Magnetic moments of SrNi2Si2O8 (P-3m1)

The starting structure is that of BaAl2Si2O8 (P-3m1), with Al replaced by Ni, and Ba replaced by Sr.

VASP relaxed the atoms and the lattice in PBE+U, with PBE PAW potentials (O, Si, Ni_pv, Sr_sv), a 520 eV cutoff, Gaussian smearing of 0.05 eV, U = 6.2 eV on Ni d and 5×5×3 k-points along the computed cell's own vectors. r2SCAN was run once at that geometry, with no U, from the same starting spins. The spins are collinear and spin–orbit coupling is left out, so no moment has an orbital part. An atom's moment is the part within a sphere round it, so the atoms' moments needn't add up to the cell's. In a test, such moments on V to Ni lay typically 0.2 to 0.4 μB from measured ordered moments. In a test, a search of spin orders like the one below ended with antiparallel spins for three in four known antiferromagnets, and with parallel ones for seven in eight ferromagnets.

Computing times, on virtual CPUs of a shared server
Method | k-points | Work | Runs | Total CPU time
PBE+U (VASP) | 5×5×3 | 1 cell of 13 atoms, relaxed | 14 | 2.9 h
r2SCAN (VASP) | 5×5×3 | 1 cell of 13 atoms, fixed geometry | 1 | 13 min
A total includes any relaxation, mostly from another method's geometry, and further runs for band edges, spin states, other properties or references, whose cells and meshes can differ.

A machine-learned potential finds that the relaxed structure, once disturbed, distorts and gains about 96 meV per atom or more. The PBE+U formation energy is against the pure elements, each relaxed by the same method but with no U on Ni. It includes the fitted corrections of Wang et al. (2021) that the Materials Project uses: −0.687 eV for each O and −2.541 eV for each Ni. In a test on known compounds, such values lay typically 0.05 eV per atom from measured enthalpies, and over 0.18 in one case of ten. It doesn't show whether the crystal is stable against other compounds.

The crystal is trigonal (P-3m1). Its 13-atom cell in JSON:
{"lattice_angstrom": [[5.4483, 0.0, 0.0], [-2.7242, 4.7184, 0.0], [0.0, 0.0, 7.8484]], "species": ["O", "O", "O", "O", "O", "O", "O", "O", "Si", "Si", "Ni", "Ni", "Sr"], "fractional": [[0.9868, 0.4934, 0.8111], [0.5066, 0.4934, 0.8111], [0.5066, 0.0132, 0.8111], [0.0132, 0.5066, 0.1889], [0.4934, 0.5066, 0.1889], [0.4934, 0.9868, 0.1889], [0.3333, 0.6667, 0.476], [0.6667, 0.3333, 0.524], [0.6667, 0.3333, 0.7291], [0.3333, 0.6667, 0.2709], [0.3333, 0.6667, 0.7033], [0.6667, 0.3333, 0.2967], [0.0, 0.0, 0.0]]}

Spin moments in μB, in the same order of atoms:
PBE+U: 0.15 0.15 0.15 −0.15 −0.15 −0.15 0.16 −0.16 0.00 0.00 2.16 −2.16 0.00
r2SCAN: 0.18 0.18 0.18 −0.18 −0.18 −0.18 0.18 −0.18 0.00 0.00 2.02 −2.02 0.00

Net spin moment of the 13-atom cell: PBE+U gives 0.00 μB, r2SCAN gives 0.00 μB
Formation energy: PBE+U gives −2.260 eV/atom
Volume: PBE+U gives 15.52 Å³ per atom

In PBE+U the state given has antiparallel spins that cancel, and a gap at the computed k-points. Its spins started with sizes of 3 μB on Ni. The crystal was first relaxed from a start with parallel spins, and two other patterns of signs were then tried at that geometry. The lower lay 9 meV per atom of Ni below the first state, so it was relaxed in its turn and is the one given. The first had parallel spins, with a net moment of 6.00 μB for this cell. So small a difference leaves the true order open. The relaxation kept the symmetry of the atoms and their starting spins. Any distortions of under 0.02 Å were then averaged out.